Crystal record: HfTiPt2Se8 (C2)

The starting structure is that of PtSe2 (P-3m1), with 1/4 of the Pt replaced by Ti and 1/4 of the Pt replaced by Hf in one ordered arrangement.

rVV10: plane-wave DFT (our DFT code), gave the structure
HSE06+D3(BJ): hybrid DFT (VASP), at the rVV10 geometry
PET-OMAD-S+D3(BJ): machine-learned potential, relaxed for itself

Computing times, on virtual CPUs of a shared AMD EPYC server
Method | k-points | One run
rVV10 (our DFT code) | 5×5×4 | 2 min on 1 CPU
r2SCAN+D3(BJ) (VASP) | 5×5×4 | not given
TASK (VASP) | 5×5×4 | not given
HISS (our DFT code) | 3×3×3 | 90 s on 2 CPUs
HSE06+D3(BJ) (VASP) | 3×3×3 | not given
PET-OMAD-S+D3(BJ) | n/a | under 1 s on 1 CPU
One run is the wall time to compute the 12-atom cell from scratch, at fixed geometry with those k-points, plus any analysis of its bands, orbitals and charges, which differs between methods.

Spin-orbit coupling is left out of the properties listed below, though the crystal holds Pt. The geometry comes from the rVV10 functional, which tends to make lattice constants too large, by up to about 3%.

The crystal is monoclinic (C2). Its primitive cell in POSCAR format:
HfTiPt2Se8
1.0
6.1053 -3.6008 -0.1163
6.1053 3.6008 -0.1163
-0.1295 0 6.4688
Ti Se Hf Pt
1 8 1 2
Direct
0.2186 0.7814 0.5
0.3926 0.3849 0.6556
0.8569 0.3814 0.8388
0.6186 0.1431 0.1612
0.1445 0.1268 0.341
0.8732 0.8555 0.659
0.386 0.8793 0.8236
0.1207 0.614 0.1764
0.6151 0.6074 0.3444
0.0214 0.9786 0
0.4857 0.5143 0
0.7668 0.2332 0.5

At 0 K, rVV10 finds no imaginary vibration at the zone centre, though PET-OMAD-S+D3(BJ) finds a vibration that is very soft or unstable.

Property | rVV10 | HSE06+D3(BJ) | PET-OMAD-S+D3(BJ)
Band gap (eV) | 0.25 | 0.80 | n/a
Formation energy (eV/atom) | −0.712 | n/a | −0.730
Volume per atom (Å³) | 23.69 | n/a | 20.23
Bulk modulus (GPa) | 36 | n/a | n/a